Relaxed structures: MgCu2SiSe3Te

In MgCu2SiSe3Te, one Si atom in 4 was replaced by Ga, Ge or Sb. All runs used one cell of 32 atoms, in which the atoms and the lattice relaxed.

MgCu2SiSe3Te (Cm), relaxed in r2SCAN:
{"group": "Cm", "cell": {"a": 8.221, "b": 8.181, "c": 6.846, "beta": 125.94}, "sites": [["Cu", "4b", 0.4997, 0.2626, 0.0006], ["Mg", "2a", 0.0039, 0.5, 0.5336], ["Se", "2a", 0.1149, 0, 0.2611], ["Se", "4b", 0.1387, 0.2254, 0.7715], ["Si", "2a", 0.02, 0, 0.5182], ["Te", "2a", 0.1428, 0.5, 0.2473]]}

MgCu2SiSe3Te (Cm), relaxed in r2SCAN+D3(BJ)-ATM:
{"group": "Cm", "cell": {"a": 8.186, "b": 8.151, "c": 6.808, "beta": 125.97}, "sites": [["Cu", "4b", 0.4994, 0.2628, 0.0003], ["Mg", "2a", 0.0045, 0.5, 0.5346], ["Se", "2a", 0.1155, 0, 0.2608], ["Se", "4b", 0.1387, 0.2256, 0.7717], ["Si", "2a", 0.02, 0, 0.5179], ["Te", "2a", 0.1423, 0.5, 0.247]]}

MgCu2SiSe3Te (Cm), relaxed in HISS:
{"group": "Cm", "cell": {"a": 8.232, "b": 8.171, "c": 6.867, "beta": 125.89}, "sites": [["Cu", "4b", 0.0002, 0.237, 0.0009], ["Mg", "2a", 0.003, 0.5, 0.531], ["Se", "2a", 0.1156, 0, 0.2676], ["Se", "4b", 0.1363, 0.2238, 0.7665], ["Si", "2a", 0.0198, 0, 0.519], ["Te", "2a", 0.1471, 0.5, 0.2518]]}

Ga substituting for Si in MgCu2SiSe3Te (Cm), 1 in 4, relaxed in r2SCAN:
32
Lattice="8.235 0 -0.0004 -4.0392 8.1504 5.5934 -4.0392 -8.1504 5.5934" pbc="T T T"
Mg 2.198 0 2.669
Ga 6.12 0 2.693
Se 0.192 -4.042 4.111
Se 0.192 4.042 4.111
Te 4.035 -4.041 4.195
Se 4.235 0 4.197
Te 4.035 4.041 4.195
Te -0.05 0 4.251
Cu 4.19 -6.194 5.568
Cu 0.089 -5.972 5.566
Cu 0.091 -2.136 5.614
Cu 4.173 -1.918 5.617
Cu 4.173 1.918 5.617
Cu 0.091 2.136 5.614
Cu 0.089 5.972 5.566
Cu 4.19 6.194 5.568
Se 2.131 -6.237 6.8
Se -1.981 -5.928 6.847
Se -1.981 5.928 6.847
Se 2.131 6.237 6.8
Se -1.987 -2.249 6.874
Se 2.126 -1.849 6.918
Se 2.126 1.849 6.918
Se -1.987 2.249 6.874
Mg 2.286 -4.11 8.187
Mg -1.841 0 8.206
Mg 2.286 4.11 8.187
Si -2.025 -4.101 8.278
Si 2.087 0 8.308
Si -2.025 4.101 8.278
Se 0.264 0 9.732
Te -4.132 0 9.819

Ga substituting for Si in MgCu2SiSe3Te (Cm), 1 in 4, relaxed in PBEsol:
32
Lattice="8.1943 0 0.0078 -4.0136 8.1327 5.5211 -4.0136 -8.1327 5.5211" pbc="T T T"
Mg 2.197 0 2.629
Ga 6.09 0 2.671
Se 0.187 -4.029 4.092
Se 0.187 4.029 4.092
Te 4.023 -4.03 4.166
Te -0.044 0 4.218
Se 4.216 0 4.182
Te 4.023 4.03 4.166
Cu 4.183 -6.18 5.504
Cu 0.092 -5.959 5.497
Cu 0.092 5.959 5.497
Cu 4.183 6.18 5.504
Cu 0.098 -2.132 5.554
Cu -4.035 -1.918 5.558
Cu -4.035 1.918 5.558
Cu 0.098 2.132 5.554
Se 2.126 -6.231 6.693
Se -1.966 -5.919 6.733
Se -1.966 5.919 6.733
Se 2.126 6.231 6.693
Se -1.973 -2.247 6.761
Se 2.119 -1.847 6.814
Se 2.119 1.847 6.814
Se -1.973 2.247 6.761
Mg 2.289 -4.104 8.077
Mg -1.818 0 8.084
Mg 2.289 4.104 8.077
Si -2.009 -4.095 8.178
Si 2.081 0 8.215
Si -2.009 4.095 8.178
Se 0.261 0 9.644
Te -4.097 0 9.712

Ge substituting for Si in MgCu2SiSe3Te (Cm), 1 in 4, relaxed in r2SCAN:
32
Lattice="8.2323 0 0.0054 -4.0339 8.1938 5.5641 -4.0339 -8.1938 5.5641" pbc="T T T"
Mg 2.198 0 2.603
Ge 6.125 0 2.693
Se 0.19 -4.081 4.103
Se 0.19 4.081 4.103
Te 4.026 -4.079 4.183
Te -0.049 0 4.245
Se 4.24 0 4.183
Te 4.026 4.079 4.183
Cu 4.214 -6.233 5.542
Cu 0.089 -6.026 5.543
Cu 0.089 6.026 5.543
Cu 4.214 6.233 5.542
Cu 0.086 -2.158 5.583
Cu -4.044 -1.948 5.584
Cu -4.044 1.948 5.584
Cu 0.086 2.158 5.583
Se 2.145 -6.287 6.774
Se -1.975 -5.949 6.83
Se -1.986 -2.257 6.848
Se -1.986 2.257 6.848
Se -1.975 5.949 6.83
Se 2.145 6.287 6.774
Se 2.129 -1.85 6.861
Se 2.129 1.85 6.861
Si -2.024 -4.109 8.245
Mg 2.287 -4.1 8.161
Mg -1.834 0 8.166
Si -2.024 4.109 8.245
Mg 2.287 4.1 8.161
Si 2.09 0 8.257
Se 0.274 0 9.678
Te -4.131 0 9.755

Ge substituting for Si in MgCu2SiSe3Te (Cm), 1 in 4, relaxed in PBEsol:
32
Lattice="8.1944 0 0.0131 -4.0101 8.1791 5.492 -4.0101 -8.1791 5.492" pbc="T T T"
Mg 2.194 0 2.564
Ge 6.094 0 2.669
Se 0.182 -4.071 4.084
Se 0.182 4.071 4.084
Te 4.013 -4.071 4.156
Te -0.043 0 4.215
Se 4.215 0 4.171
Te 4.013 4.071 4.156
Cu -3.984 -6.223 5.466
Cu 0.097 -6.013 5.473
Cu 0.091 -2.155 5.52
Cu -4.017 -1.947 5.519
Cu -4.017 1.947 5.519
Cu 0.091 2.155 5.52
Cu 0.097 6.013 5.473
Cu -3.984 6.223 5.466
Se 2.143 -6.278 6.664
Se -1.956 -5.939 6.719
Se -1.972 -2.254 6.74
Se -1.972 2.254 6.74
Se -1.956 5.939 6.719
Se 2.143 6.278 6.664
Se 2.122 -1.848 6.756
Se 2.122 1.848 6.756
Mg 2.286 -4.095 8.049
Mg 2.286 4.095 8.049
Si -2.01 -4.104 8.146
Mg -1.814 0 8.051
Si -2.01 4.104 8.146
Si 2.085 0 8.162
Se 0.273 0 9.591
Te -4.1 0 9.65

Ge substituting for Si in MgCu2SiSe3Te (Cm), 1 in 4, relaxed in HSE06:
32
Lattice="8.2686 0 0.0062 -4.0511 8.2098 5.5991 -4.0511 -8.2098 5.5991" pbc="T T T"
Mg 2.204 0 2.628
Ge 6.16 0 2.708
Se 0.203 -4.091 4.1
Se 0.203 4.091 4.1
Te 4.028 -4.09 4.195
Se 4.276 0 4.173
Te 4.028 4.09 4.195
Te -0.061 0 4.254
Cu 4.236 -6.251 5.579
Cu 0.087 -6.036 5.579
Cu 0.086 -2.17 5.617
Cu -4.057 -1.951 5.616
Cu -4.057 1.951 5.616
Cu 0.086 2.17 5.617
Cu 0.087 6.036 5.579
Cu 4.236 6.251 5.579
Se 2.155 -6.31 6.844
Se 2.155 6.31 6.844
Se -1.983 -5.952 6.894
Se -1.992 -2.268 6.91
Se 2.141 -1.844 6.92
Se 2.141 1.844 6.92
Se -1.992 2.268 6.91
Se -1.983 5.952 6.894
Mg 2.29 -4.103 8.225
Mg -1.849 0 8.23
Mg 2.29 4.103 8.225
Si -2.029 -4.116 8.295
Si 2.103 0 8.307
Si -2.029 4.116 8.295
Se 0.287 0 9.71
Te -4.163 0 9.801

Ge substituting for Si in MgCu2SiSe3Te (Cm), 1 in 4, relaxed in HISS:
32
Lattice="8.2441 0 0.0061 -4.0392 8.1859 5.5783 -4.0392 -8.1859 5.5783" pbc="T T T"
Mg 2.2 0 2.616
Ge 6.145 0 2.698
Se 0.209 -4.081 4.078
Se 4.277 0 4.143
Se 0.209 4.081 4.078
Te 4.011 -4.08 4.173
Te -0.066 0 4.228
Te 4.011 4.08 4.173
Cu 4.219 -6.235 5.559
Cu 0.083 -6.021 5.559
Cu 0.086 -2.164 5.594
Cu -4.044 -1.946 5.591
Cu -4.044 1.946 5.591
Cu 0.086 2.164 5.594
Cu 0.083 6.021 5.559
Cu 4.219 6.235 5.559
Se 2.145 -6.302 6.833
Se 2.145 6.302 6.833
Se -1.981 -5.928 6.877
Se -1.986 -2.267 6.892
Se 2.136 -1.832 6.9
Se 2.136 1.832 6.9
Se -1.986 2.267 6.892
Se -1.981 5.928 6.877
Mg 2.284 -4.09 8.196
Mg -1.842 0 8.201
Mg 2.284 4.09 8.196
Si -2.023 -4.102 8.263
Si 2.098 0 8.274
Si -2.023 4.102 8.263
Se 0.293 0 9.667
Te -4.155 0 9.757

Sb substituting for Si in MgCu2SiSe3Te (Cm), 1 in 4, relaxed in r2SCAN:
32
Lattice="8.2201 0 -0.0803 -4.0855 8.2252 5.7065 -4.0855 -8.2252 5.7065" pbc="T T T"
Sb 5.803 0 2.551
Mg 2.072 0 2.748
Se 0.181 -4.039 4.129
Se 0.181 4.039 4.129
Te 4.051 -4.026 4.208
Te 4.051 4.026 4.208
Te -0.208 0 4.342
Se 3.941 0 4.522
Cu -3.916 -6.209 5.587
Cu 0.089 -5.997 5.569
Cu 0.089 5.997 5.569
Cu -3.916 6.209 5.587
Cu -0.046 -2.161 5.681
Cu -0.046 2.161 5.681
Cu -4.183 -2.001 5.864
Cu -4.183 2.001 5.864
Se 2.213 -6.114 6.673
Se 2.213 6.114 6.673
Se -1.935 -6.008 6.992
Se -2.066 -2.292 7.041
Se 1.969 -1.861 7.02
Se 1.969 1.861 7.02
Se -2.066 2.292 7.041
Se -1.935 6.008 6.992
Mg 2.222 -4.107 8.256
Mg 2.222 4.107 8.256
Si -2.068 -4.164 8.418
Mg -1.934 0 8.351
Si 1.989 0 8.402
Si -2.068 4.164 8.418
Se 0.195 0 9.855
Te -4.21 0 9.983

Sb substituting for Si in MgCu2SiSe3Te (Cm), 1 in 4, relaxed in PBEsol:
32
Lattice="8.1758 0 -0.0721 -4.0586 8.2053 5.6289 -4.0586 -8.2053 5.6289" pbc="T T T"
Sb 5.732 0 2.503
Mg 2.057 0 2.72
Se 0.168 -4.027 4.102
Se 0.168 4.027 4.102
Te 4.032 -4.026 4.193
Te 4.032 4.026 4.193
Te -0.238 0 4.288
Se 3.925 0 4.504
Cu -3.853 -6.21 5.521
Cu 0.109 -5.981 5.488
Cu 0.109 5.981 5.488
Cu -3.853 6.21 5.521
Cu -0.053 -2.154 5.598
Cu -0.053 2.154 5.598
Cu -4.155 -2.003 5.803
Cu -4.155 2.003 5.803
Se 2.224 -6.108 6.56
Se 2.224 6.108 6.56
Se -1.889 -5.999 6.88
Se -2.052 -2.287 6.928
Se 1.947 -1.857 6.9
Se 1.947 1.857 6.9
Se -2.052 2.287 6.928
Se -1.889 5.999 6.88
Mg 2.211 -4.099 8.136
Mg 2.211 4.099 8.136
Mg -1.916 0 8.228
Si -2.05 -4.156 8.314
Si 1.982 0 8.294
Si -2.05 4.156 8.314
Se 0.194 0 9.76
Te -4.177 0 9.871

Sb substituting for Si in MgCu2SiSe3Te (Cm), 1 in 4, relaxed in r2SCAN+D3(BJ)-ATM:
32
Lattice="8.1735 0 -0.0869 -4.0672 8.1879 5.6819 -4.0672 -8.1879 5.6819" pbc="T T T"
Sb 5.715 0 2.507
Mg 2.047 0 2.749
Se 0.176 -4.02 4.108
Se 0.176 4.02 4.108
Te 4.039 -4.008 4.192
Te 4.039 4.008 4.192
Te -0.252 0 4.296
Se 3.906 0 4.52
Cu 0.092 -5.968 5.54
Cu 0.092 5.968 5.54
Cu -3.872 -6.186 5.563
Cu -0.066 -2.148 5.638
Cu -0.066 2.148 5.638
Cu -3.872 6.186 5.563
Cu -4.173 -1.998 5.858
Cu -4.173 1.998 5.858
Se 2.214 -6.087 6.632
Se 2.214 6.087 6.632
Se -1.911 -5.989 6.968
Se -2.06 -2.281 7.012
Se 1.934 -1.855 6.979
Se 1.934 1.855 6.979
Se -2.06 2.281 7.012
Se -1.911 5.989 6.968
Mg 2.205 -4.091 8.205
Mg 2.205 4.091 8.205
Mg -1.931 0 8.305
Si -2.056 -4.147 8.384
Si 1.969 0 8.356
Si -2.056 4.147 8.384
Se 0.183 0 9.809
Te -4.189 0 9.937
